Crystal record: LaIrRhSb2 (P4/nmm)

The starting structure is a calculated one from the Open Quantum Materials Database.

The geometry is from r2SCAN (our DFT code, 500 eV cutoff) under symmetry constraints. Single-point runs followed with the hybrid HSE06 (our DFT code). Values from PBEsol (our DFT code) and the machine-learned potential SevenNet-l3i5 follow a separate relaxation.

Computing times, on virtual CPUs of a shared Intel Xeon server
Method | k-points | One run
r2SCAN (our DFT code) | 7×7×3 | 80 s on 1 CPU
r2SCAN (VASP) | 7×7×3 | not given
PBEsol (our DFT code) | 7×7×3 | 56 s on 1 CPU
HLE17 (VASP) | 7×7×3 | not given
r2SCAN+SOC (our DFT code) | 7×7×3 | 2.4 min on 2 CPUs
HSE06 (our DFT code) | 7×7×3 | 94 s on 6 CPUs
SevenNet-l3i5 | n/a | under 1 s on 1 CPU
PBEsol+DMFT (w2dynamics) | 8×8×4 | not given
One run is the wall time to compute the 10-atom cell from scratch, at fixed geometry with those k-points, plus any analysis of its bands, orbitals and charges, which differs between methods. DMFT's k-points and times are for primitive cells, which can have fewer atoms, and one run covers its bands and all the iterations of its loop.

HSE06 tends to make a metal's bands too wide and its moments too large, so a GGA is often nearer to measurement. The density of states is a broadened average over interpolated bands, and can be 20% or more from the value at the Fermi level itself.

{"space_group": "P4/nmm (No. 129, origin choice 1)", "abc_angstrom": [4.603, 4.603, 10.347], "angles": [90, 90, 90], "sites": [["Rh", "2a", 0, 0, 0], ["Sb", "2b", 0, 0, 0.5], ["Sb", "2c", 0, 0.5, 0.1278], ["La", "2c", 0.5, 0, 0.2483], ["Ir", "2c", 0, 0.5, 0.3797]]}

Method | Formation energy (eV/atom) | Volume per atom (Å³) | Bulk modulus (GPa) | Density of states at E_F (states/eV per atom)
r2SCAN | −0.867 | 21.92 | n/a | 0.72
HSE06 | n/a | n/a | n/a | 0.60
PBEsol | −0.765 | 21.42 | n/a | 0.76
SevenNet-l3i5 | −0.754 | 22.22 | 110 | n/a

It has no band gap in r2SCAN. It has none in HSE06 either. HLE17 in the program VASP disagrees on the density of states at E_F, giving 1.01 states/eV per atom. Dynamical mean-field theory (PBEsol+DMFT in w2dynamics; U = 4.5 eV and J = 0.67 eV on Rh d; a static U of 2 eV on Sb p; no 4f states) describes the paramagnet at 600 K. Such results depend on U and J, and some true Mott insulators stay metals. The paramagnet is a Fermi liquid. It has a mass enhancement of 1.1 and no large unscreened d moment.

At 0 K, SevenNet-l3i5 finds no imaginary vibration in a supercell of 40 atoms.